Relaxed structures: CuSiO3

In CuSiO3, one Cu atom in 8 was replaced by B or Ca. All runs used one cell of 40 atoms, in which the atoms and the lattice relaxed.

CuSiO3 (Pmma), spin-polarized, not the ground state, relaxed in HSE06+D3(BJ):
{"group": "Pmma", "cell": {"a": 8.635, "b": 2.824, "c": 4.595}, "sites": [["Cu", "2a", 0, 0, 0], ["O", "2e", 0.25, 0, 0.599], ["O", "4j", 0.0955, 0.5, 0.2137], ["Si", "2f", 0.25, 0.5, 0.4093]]}

B substituting for Cu in CuSiO3 (Pmma), 1 in 8, spin-polarized, not the ground state, relaxed in r2SCAN+D3(BJ):
40
Lattice="-0.1062 5.604 4.6563 -0.1062 -5.604 4.6563 8.4123 0 -0.2007" pbc="T T T"
O 0.372 1.101 1.059
Si 2.129 -1.335 1.698
O 6.171 0.001 1.746
Si 1.889 1.341 1.759
O 1.978 -2.728 2.553
Si 6.271 -1.415 2.607
Si 6.133 1.4 2.635
O 1.969 2.727 2.638
O 2.058 -0.017 2.67
O 7.72 -1.414 3.313
O 4.693 1.402 3.37
O 4.752 4.201 3.46
O 5.031 -1.426 3.635
O 7.348 1.392 3.669
O 5.28 -4.21 3.819
O 7.3 4.549 3.968
Cu 4.103 -5.573 4.549
Cu 4.103 -2.836 4.549
Cu 4.103 -0.008 4.549
Cu 4.103 2.779 4.549
B -0.103 -5.586 4.649
Cu -0.103 -2.865 4.649
Cu -0.103 -0.023 4.649
Cu -0.103 2.883 4.649
O 0.906 4.549 5.13
O 2.926 -4.21 5.279
O 0.857 1.392 5.429
O 3.174 -1.426 5.464
O 3.454 4.201 5.638
O 3.513 1.402 5.728
O 0.486 -1.414 5.785
O 6.148 -0.017 6.429
O 6.228 -2.728 6.545
Si 1.935 -1.415 6.491
Si 2.073 1.4 6.464
O 6.237 2.727 6.461
Si 6.317 1.341 7.339
Si 6.076 -1.335 7.4
O 2.034 0.001 7.352
O 7.834 1.101 8.04

B substituting for Cu in CuSiO3 (Pmma), 1 in 8, spin-polarized, not the ground state, relaxed in rVV10:
40
Lattice="-0.0933 5.6911 4.7183 -0.0933 -5.6911 4.7183 8.5779 0 -0.1764" pbc="T T T"
O 0.396 1.118 1.061
Si 2.163 -1.356 1.719
O 6.335 0.003 1.815
Si 1.934 1.363 1.779
O 1.999 -2.77 2.573
Si 6.411 -1.439 2.678
O 2.092 -0.017 2.695
Si 6.275 1.425 2.708
O 1.999 2.769 2.662
O 7.874 -1.445 3.401
O 4.799 1.427 3.416
O 4.88 4.27 3.53
O 5.137 -1.449 3.69
O 7.489 1.421 3.775
O 5.405 -4.275 3.9
O 7.472 4.614 4.047
Cu 4.199 -5.657 4.623
Cu 4.199 -2.881 4.623
Cu 4.199 -0.003 4.623
Cu 4.199 2.822 4.623
B -0.09 -5.681 4.711
Cu -0.09 -2.919 4.711
Cu -0.09 -0.022 4.711
Cu -0.09 2.928 4.711
O 0.925 4.614 5.199
O 2.992 -4.275 5.346
O 0.908 1.421 5.472
O 3.26 -1.449 5.556
O 3.517 4.27 5.716
O 0.523 -1.445 5.845
O 3.598 1.427 5.83
Si 2.122 1.425 6.538
Si 1.986 -1.439 6.568
O 6.305 -0.017 6.551
O 6.398 2.769 6.584
O 6.398 -2.77 6.673
O 2.062 0.003 7.431
Si 6.234 -1.356 7.527
Si 6.463 1.363 7.468
O 8.001 1.118 8.186

B substituting for Cu in CuSiO3 (Pmma), 1 in 8, spin-polarized, not the ground state, relaxed in r2SCAN+rVV10:
40
Lattice="-0.1045 5.609 4.6427 -0.1045 -5.609 4.6427 8.39 0 -0.1977" pbc="T T T"
O 0.368 1.102 1.061
Si 2.125 -1.337 1.707
O 6.156 0 1.728
Si 1.883 1.343 1.765
O 1.975 -2.732 2.564
Si 6.26 -1.416 2.591
Si 6.118 1.402 2.616
O 1.962 2.73 2.645
O 2.054 -0.016 2.678
O 7.713 -1.414 3.292
O 4.679 1.403 3.356
O 4.734 4.204 3.441
O 5.025 -1.427 3.626
O 7.337 1.394 3.649
O 5.263 -4.213 3.803
O 7.282 4.552 3.951
Cu 4.093 -5.58 4.537
Cu 4.093 -2.837 4.537
Cu 4.093 -0.008 4.537
Cu 4.093 2.782 4.537
B -0.102 -5.591 4.636
Cu -0.102 -2.866 4.636
Cu -0.102 -0.024 4.636
Cu -0.102 2.886 4.636
O 0.905 4.552 5.123
O 2.923 -4.213 5.271
O 3.161 -1.427 5.448
O 0.85 1.394 5.425
O 3.452 4.204 5.633
O 3.508 1.403 5.718
O 0.474 -1.414 5.782
O 6.133 -0.016 6.396
O 6.225 2.73 6.429
O 6.211 -2.732 6.51
Si 1.927 -1.416 6.483
Si 2.068 1.402 6.458
O 2.031 0 7.346
Si 6.303 1.343 7.309
Si 6.062 -1.337 7.367
O 7.819 1.102 8.013

B substituting for Cu in CuSiO3 (Pmma), 1 in 8, spin-polarized, not the ground state, relaxed in HSE06+D3(BJ):
40
Lattice="-0.1319 5.6022 4.6746 -0.1319 -5.6022 4.6746 8.3951 0 -0.2484" pbc="T T T"
O 0.377 1.177 1.062
Si 2.096 -1.328 1.623
O 6.089 -0.011 1.729
Si 1.907 1.346 1.752
O 1.965 -2.718 2.494
Si 6.197 -1.424 2.579
O 2.043 -0.03 2.63
Si 6.104 1.387 2.633
O 2.035 2.722 2.631
O 7.634 -1.47 3.31
O 4.676 1.396 3.387
O 4.731 4.198 3.475
O 4.97 -1.429 3.623
O 7.335 1.309 3.604
O 5.209 -4.204 3.797
O 7.212 4.673 4.03
Cu 4.069 -5.585 4.543
Cu 4.069 -2.825 4.543
Cu 4.069 -0.01 4.543
Cu 4.069 2.776 4.543
B -0.129 -5.566 4.668
Cu -0.129 -2.873 4.668
Cu -0.129 -0.063 4.668
Cu -0.129 2.871 4.668
O 0.925 4.673 5.057
O 2.928 -4.204 5.29
O 3.167 -1.429 5.464
O 0.802 1.309 5.483
O 3.406 4.198 5.612
O 3.461 1.396 5.7
O 0.503 -1.47 5.777
Si 1.94 -1.424 6.508
O 6.094 -0.03 6.457
Si 2.033 1.387 6.454
O 6.103 2.722 6.456
O 6.172 -2.718 6.593
Si 6.23 1.346 7.335
O 2.048 -0.011 7.358
Si 6.041 -1.328 7.464
O 7.76 1.177 8.025

Ca substituting for Cu in CuSiO3 (Pmma), 1 in 8, spin-polarized, not the ground state, relaxed in r2SCAN+D3(BJ):
40
Lattice="-0.1547 5.6668 4.4986 -0.1547 -5.6668 4.4986 9.1746 0 -0.3161" pbc="T T T"
Cu 4.609 0.003 -0.147
Si 2.405 -1.425 1.682
O 6.646 0.003 1.675
Si 2.405 1.431 1.682
Si 6.686 -1.41 2.528
O 2.37 0.003 2.535
Si 6.686 1.415 2.528
O 2.447 -2.841 2.566
O 2.447 2.846 2.566
O 5.191 -4.253 3.291
O 5.191 4.259 3.291
O 8.079 -1.407 3.369
O 8.079 1.412 3.369
O 7.879 -4.157 3.502
O 5.391 -1.417 3.499
O 5.391 1.422 3.499
O 7.879 4.162 3.502
Cu 4.404 -2.837 4.312
Cu 4.374 0.003 4.27
Cu 8.956 0.003 4.287
Cu 4.404 2.842 4.312
Cu 8.919 -2.821 4.354
Cu 8.919 2.827 4.354
O 3.352 -1.412 5.082
O 3.352 1.417 5.082
O 0.956 -4.172 5.243
O 0.956 4.177 5.243
O 3.633 -4.252 5.341
O 3.633 4.257 5.341
O 0.648 -1.382 5.642
O 0.648 1.388 5.642
O 6.483 -2.852 6.139
O 6.483 2.857 6.139
Si 2.191 -1.435 6.178
O 6.581 0.003 6.193
Si 2.191 1.44 6.178
Si 6.459 -1.442 7.027
O 2.291 0.003 7.049
Si 6.459 1.448 7.027
Ca 0.148 0.003 8.182

Ca substituting for Cu in CuSiO3 (Pmma), 1 in 8, spin-polarized, not the ground state, relaxed in rVV10:
40
Lattice="-0.1261 5.7557 4.5696 -0.1261 -5.7557 4.5696 9.2794 0 -0.259" pbc="T T T"
Cu 4.652 0.003 -0.117
Si 2.422 -1.446 1.725
Si 2.422 1.452 1.725
O 6.767 0.003 1.759
O 2.455 -2.887 2.61
Si 6.81 -1.432 2.615
O 2.381 0.003 2.585
Si 6.81 1.438 2.615
O 2.455 2.893 2.61
O 5.261 -4.32 3.364
O 8.233 -1.434 3.445
O 8.233 1.44 3.445
O 5.261 4.325 3.364
O 7.983 -4.236 3.626
O 5.506 -1.44 3.605
O 5.506 1.445 3.605
O 7.983 4.242 3.626
Cu 4.488 -2.882 4.416
Cu 4.471 0.003 4.378
Cu 9.102 0.003 4.396
Cu 4.488 2.888 4.416
Cu 9.052 -2.872 4.477
Cu 9.052 2.877 4.477
O 3.417 -1.433 5.182
O 3.417 1.439 5.182
O 1.002 -4.249 5.327
O 1.002 4.255 5.327
O 3.718 -4.317 5.476
O 3.718 4.323 5.476
O 0.677 -1.409 5.732
O 0.677 1.414 5.732
O 6.627 -2.894 6.296
Si 2.235 -1.459 6.282
Si 2.235 1.464 6.282
O 6.627 2.9 6.296
O 6.715 0.003 6.351
Si 6.593 -1.464 7.192
O 2.326 0.003 7.162
Si 6.593 1.469 7.192
Ca 0.198 0.003 8.345

Ca substituting for Cu in CuSiO3 (Pmma), 1 in 8, spin-polarized, not the ground state, relaxed in r2SCAN+rVV10:
40
Lattice="-0.1596 5.6717 4.4864 -0.1596 -5.6717 4.4864 9.1765 0 -0.325" pbc="T T T"
Cu 4.611 0.003 -0.15
Si 2.407 -1.426 1.678
O 6.639 0.003 1.655
Si 2.407 1.432 1.678
Si 6.68 -1.411 2.509
O 2.371 0.003 2.533
Si 6.68 1.417 2.509
O 2.448 -2.842 2.565
O 2.448 2.848 2.565
O 5.185 -4.257 3.273
O 8.076 -1.408 3.348
O 8.076 1.414 3.348
O 5.185 4.262 3.273
O 7.874 -4.16 3.481
O 5.387 -1.417 3.484
O 5.387 1.423 3.484
O 7.874 4.165 3.481
Cu 4.401 -2.839 4.298
Cu 8.918 -2.823 4.33
Cu 4.372 0.003 4.257
Cu 8.954 0.003 4.265
Cu 4.401 2.845 4.298
Cu 8.918 2.829 4.33
O 3.349 -1.413 5.067
O 3.349 1.419 5.067
O 0.955 -4.175 5.224
O 0.955 4.181 5.224
O 3.633 -4.256 5.328
O 3.633 4.261 5.328
O 0.644 -1.383 5.631
O 0.644 1.389 5.631
O 6.469 -2.854 6.107
O 6.469 2.86 6.107
Si 2.189 -1.436 6.166
O 6.568 0.003 6.16
Si 2.189 1.442 6.166
Si 6.448 -1.443 6.995
O 2.29 0.003 7.037
Si 6.448 1.449 6.995
Ca 0.137 0.003 8.152

Ca substituting for Cu in CuSiO3 (Pmma), 1 in 8, spin-polarized, not the ground state, relaxed in HSE06+D3(BJ):
40
Lattice="-0.1315 5.6595 4.5116 -0.1315 -5.6595 4.5116 9.0958 0 -0.2722" pbc="T T T"
Cu 4.565 0.003 -0.122
Si 2.371 -1.424 1.722
O 6.619 0.003 1.701
Si 2.371 1.429 1.722
O 2.418 -2.844 2.597
Si 6.659 -1.409 2.555
O 2.349 0.003 2.578
Si 6.659 1.414 2.555
O 2.418 2.849 2.597
O 5.177 -4.249 3.334
O 5.177 4.255 3.334
O 8.039 -1.406 3.403
O 8.039 1.412 3.403
O 7.852 -4.149 3.515
O 5.362 -1.418 3.514
O 5.362 1.424 3.514
O 7.852 4.155 3.515
Cu 4.387 -2.835 4.344
Cu 4.372 0.003 4.308
Cu 8.916 0.003 4.319
Cu 4.387 2.841 4.344
Cu 8.855 -2.817 4.411
Cu 8.855 2.822 4.411
O 3.372 -1.409 5.14
O 3.372 1.415 5.14
O 0.93 -4.168 5.327
O 0.93 4.174 5.327
O 3.598 -4.246 5.366
O 3.598 4.252 5.366
O 0.676 -1.382 5.631
O 0.676 1.388 5.631
O 6.477 -2.846 6.177
Si 2.193 -1.433 6.209
O 6.56 0.003 6.228
Si 2.193 1.439 6.209
O 6.477 2.852 6.177
Si 6.452 -1.438 7.066
O 2.281 0.003 7.082
Si 6.452 1.443 7.066
Ca 0.202 0.003 8.282
